Relaxed structures: In2Ga2AsSb3

In In2Ga2AsSb3, every Sb atom was replaced by P or Bi. Each began in the structure of In2Ga2AsSb3, and the atoms and the lattice relaxed within its symmetry.

In2Ga2AsSb3 (Pmm2), relaxed in r2SCAN (our DFT code):
{"group": "Pmm2", "cell": {"a": 4.392, "b": 4.408, "c": 12.522}, "sites": [["As", "1c", 0.5, 0, 0.3835], ["Ga", "1a", 0, 0, 0.0044], ["Ga", "1a", 0, 0, 0.4881], ["In", "1d", 0.5, 0.5, 0.2631], ["In", "1d", 0.5, 0.5, 0.7457], ["Sb", "1b", 0, 0.5, 0.1241], ["Sb", "1b", 0, 0.5, 0.6074], ["Sb", "1c", 0.5, 0, 0.8836]]}

In2Ga2AsSb3 (Pmm2), relaxed in PBEsol (our DFT code):
{"group": "Pmm2", "cell": {"a": 4.375, "b": 4.39, "c": 12.458}, "sites": [["As", "1c", 0.5, 0, 0.3836], ["Ga", "1a", 0, 0, 0.0044], ["Ga", "1a", 0, 0, 0.488], ["In", "1d", 0.5, 0.5, 0.2632], ["In", "1d", 0.5, 0.5, 0.7457], ["Sb", "1b", 0, 0.5, 0.1242], ["Sb", "1b", 0, 0.5, 0.6074], ["Sb", "1c", 0.5, 0, 0.8835]]}

In2Ga2AsSb3 (Pmm2), relaxed in N12 (VASP):
{"group": "Pmm2", "cell": {"a": 4.378, "b": 4.393, "c": 12.47}, "sites": [["As", "1c", 0.5, 0, 0.3834], ["Ga", "1a", 0, 0, 0.0044], ["Ga", "1a", 0, 0, 0.488], ["In", "1d", 0.5, 0.5, 0.2631], ["In", "1d", 0.5, 0.5, 0.7457], ["Sb", "1b", 0, 0.5, 0.1244], ["Sb", "1b", 0, 0.5, 0.6076], ["Sb", "1c", 0.5, 0, 0.8834]]}

In2Ga2AsSb3 (Pmm2), relaxed in HSE06 (our DFT code):
{"group": "Pmm2", "cell": {"a": 4.393, "b": 4.408, "c": 12.514}, "sites": [["As", "1c", 0.5, 0, 0.3832], ["Ga", "1a", 0, 0, 0.0043], ["Ga", "1a", 0, 0, 0.4884], ["In", "1d", 0.5, 0.5, 0.2627], ["In", "1d", 0.5, 0.5, 0.7458], ["Sb", "1b", 0, 0.5, 0.1243], ["Sb", "1b", 0, 0.5, 0.608], ["Sb", "1c", 0.5, 0, 0.8833]]}

In2Ga2AsSb3 (Pmm2), relaxed in PBEsol0 (our DFT code):
{"group": "Pmm2", "cell": {"a": 4.339, "b": 4.354, "c": 12.369}, "sites": [["As", "1c", 0.5, 0, 0.3833], ["Ga", "1a", 0, 0, 0.0043], ["Ga", "1a", 0, 0, 0.4883], ["In", "1d", 0.5, 0.5, 0.2628], ["In", "1d", 0.5, 0.5, 0.7458], ["Sb", "1b", 0, 0.5, 0.1243], ["Sb", "1b", 0, 0.5, 0.6079], ["Sb", "1c", 0.5, 0, 0.8834]]}

In2Ga2AsP3 (Pmm2), relaxed in r2SCAN (our DFT code):
{"group": "Pmm2", "cell": {"a": 4.033, "b": 4.046, "c": 11.535}, "sites": [["As", "1b", 0, 0.5, 0.6144], ["Ga", "1a", 0, 0, 0.0023], ["Ga", "1a", 0, 0, 0.4939], ["In", "1d", 0.5, 0.5, 0.2479], ["In", "1d", 0.5, 0.5, 0.7565], ["P", "1b", 0, 0.5, 0.1144], ["P", "1c", 0.5, 0, 0.3811], ["P", "1c", 0.5, 0, 0.8896]]}

In2Ga2AsP3 (Pmm2), relaxed in PBEsol (our DFT code):
{"group": "Pmm2", "cell": {"a": 4.021, "b": 4.034, "c": 11.483}, "sites": [["As", "1b", 0, 0.5, 0.6145], ["Ga", "1a", 0, 0, 0.0024], ["Ga", "1a", 0, 0, 0.4937], ["In", "1d", 0.5, 0.5, 0.2478], ["In", "1d", 0.5, 0.5, 0.7568], ["P", "1b", 0, 0.5, 0.1144], ["P", "1c", 0.5, 0, 0.3808], ["P", "1c", 0.5, 0, 0.8896]]}

In2Ga2AsP3 (Pmm2), relaxed in N12 (VASP):
{"group": "Pmm2", "cell": {"a": 4.003, "b": 4.015, "c": 11.43}, "sites": [["As", "1b", 0, 0.5, 0.6147], ["Ga", "1a", 0, 0, 0.0026], ["Ga", "1a", 0, 0, 0.4933], ["In", "1d", 0.5, 0.5, 0.2476], ["In", "1d", 0.5, 0.5, 0.7572], ["P", "1b", 0, 0.5, 0.1147], ["P", "1c", 0.5, 0, 0.3802], ["P", "1c", 0.5, 0, 0.8897]]}

In2Ga2AsP3 (Pmm2), relaxed in HSE06 (our DFT code):
{"group": "Pmm2", "cell": {"a": 4.038, "b": 4.051, "c": 11.534}, "sites": [["As", "1b", 0, 0.5, 0.6148], ["Ga", "1a", 0, 0, 0.0023], ["Ga", "1a", 0, 0, 0.4938], ["In", "1d", 0.5, 0.5, 0.2479], ["In", "1d", 0.5, 0.5, 0.7566], ["P", "1b", 0, 0.5, 0.1148], ["P", "1c", 0.5, 0, 0.3806], ["P", "1c", 0.5, 0, 0.8892]]}

In2Ga2AsP3 (Pmm2), relaxed in PBEsol0 (our DFT code):
{"group": "Pmm2", "cell": {"a": 3.998, "b": 4.011, "c": 11.431}, "sites": [["As", "1b", 0, 0.5, 0.6148], ["Ga", "1a", 0, 0, 0.0022], ["Ga", "1a", 0, 0, 0.494], ["In", "1d", 0.5, 0.5, 0.2479], ["In", "1d", 0.5, 0.5, 0.7564], ["P", "1b", 0, 0.5, 0.1148], ["P", "1c", 0.5, 0, 0.3808], ["P", "1c", 0.5, 0, 0.8891]]}

In2Ga2AsBi3 (Pmm2), relaxed in PBEsol (our DFT code):
{"group": "Pmm2", "cell": {"a": 4.47, "b": 4.497, "c": 12.825}, "sites": [["As", "1c", 0.5, 0, 0.3833], ["Bi", "1b", 0, 0.5, 0.128], ["Bi", "1b", 0, 0.5, 0.6039], ["Bi", "1c", 0.5, 0, 0.883], ["Ga", "1a", 0, 0, 0.0066], ["Ga", "1a", 0, 0, 0.4825], ["In", "1d", 0.5, 0.5, 0.2691], ["In", "1d", 0.5, 0.5, 0.7436]]}

In2Ga2AsBi3 (Pmm2), relaxed in N12 (VASP):
{"group": "Pmm2", "cell": {"a": 4.495, "b": 4.523, "c": 12.926}, "sites": [["As", "1c", 0.5, 0, 0.383], ["Bi", "1b", 0, 0.5, 0.1287], ["Bi", "1b", 0, 0.5, 0.6034], ["Bi", "1c", 0.5, 0, 0.883], ["Ga", "1a", 0, 0, 0.007], ["Ga", "1a", 0, 0, 0.4816], ["In", "1d", 0.5, 0.5, 0.27], ["In", "1d", 0.5, 0.5, 0.7433]]}

In2Ga2AsBi3 (Pmm2), relaxed in HSE06 (our DFT code):
{"group": "Pmm2", "cell": {"a": 4.493, "b": 4.516, "c": 12.846}, "sites": [["As", "1c", 0.5, 0, 0.3828], ["Bi", "1b", 0, 0.5, 0.1279], ["Bi", "1b", 0, 0.5, 0.6048], ["Bi", "1c", 0.5, 0, 0.8829], ["Ga", "1a", 0, 0, 0.0062], ["Ga", "1a", 0, 0, 0.4835], ["In", "1d", 0.5, 0.5, 0.2679], ["In", "1d", 0.5, 0.5, 0.744]]}

In2Ga2AsBi3 (Pmm2), held on the lattice of In2Ga2AsSb3, relaxed in r2SCAN (our DFT code):
{"group": "Pmm2", "cell": {"a": 4.395, "b": 4.414, "c": 12.504}, "sites": [["As", "1c", 0.5, 0, 0.3838], ["Bi", "1b", 0, 0.5, 0.1278], ["Bi", "1b", 0, 0.5, 0.6035], ["Bi", "1c", 0.5, 0, 0.8836], ["Ga", "1a", 0, 0, 0.0065], ["Ga", "1a", 0, 0, 0.4823], ["In", "1d", 0.5, 0.5, 0.269], ["In", "1d", 0.5, 0.5, 0.7436]]}

In2Ga2AsBi3 (Pmm2), held on the lattice of In2Ga2AsSb3, relaxed in PBEsol (our DFT code):
{"group": "Pmm2", "cell": {"a": 4.382, "b": 4.396, "c": 12.436}, "sites": [["As", "1c", 0.5, 0, 0.3842], ["Bi", "1b", 0, 0.5, 0.1282], ["Bi", "1b", 0, 0.5, 0.6032], ["Bi", "1c", 0.5, 0, 0.8835], ["Ga", "1a", 0, 0, 0.0065], ["Ga", "1a", 0, 0, 0.4816], ["In", "1d", 0.5, 0.5, 0.2695], ["In", "1d", 0.5, 0.5, 0.7432]]}

In2Ga2AsBi3 (Pmm2), held on the lattice of In2Ga2AsSb3, relaxed in N12 (VASP):
{"group": "Pmm2", "cell": {"a": 4.383, "b": 4.399, "c": 12.451}, "sites": [["As", "1c", 0.5, 0, 0.3839], ["Bi", "1b", 0, 0.5, 0.1288], ["Bi", "1b", 0, 0.5, 0.6027], ["Bi", "1c", 0.5, 0, 0.8835], ["Ga", "1a", 0, 0, 0.0069], ["Ga", "1a", 0, 0, 0.4808], ["In", "1d", 0.5, 0.5, 0.2705], ["In", "1d", 0.5, 0.5, 0.743]]}

In2Ga2AsBi3 (Pmm2), held on the lattice of In2Ga2AsSb3, relaxed in HSE06 (our DFT code):
{"group": "Pmm2", "cell": {"a": 4.398, "b": 4.411, "c": 12.49}, "sites": [["As", "1c", 0.5, 0, 0.3834], ["Bi", "1b", 0, 0.5, 0.1278], ["Bi", "1b", 0, 0.5, 0.6041], ["Bi", "1c", 0.5, 0, 0.8834], ["Ga", "1a", 0, 0, 0.0062], ["Ga", "1a", 0, 0, 0.4828], ["In", "1d", 0.5, 0.5, 0.2684], ["In", "1d", 0.5, 0.5, 0.7438]]}
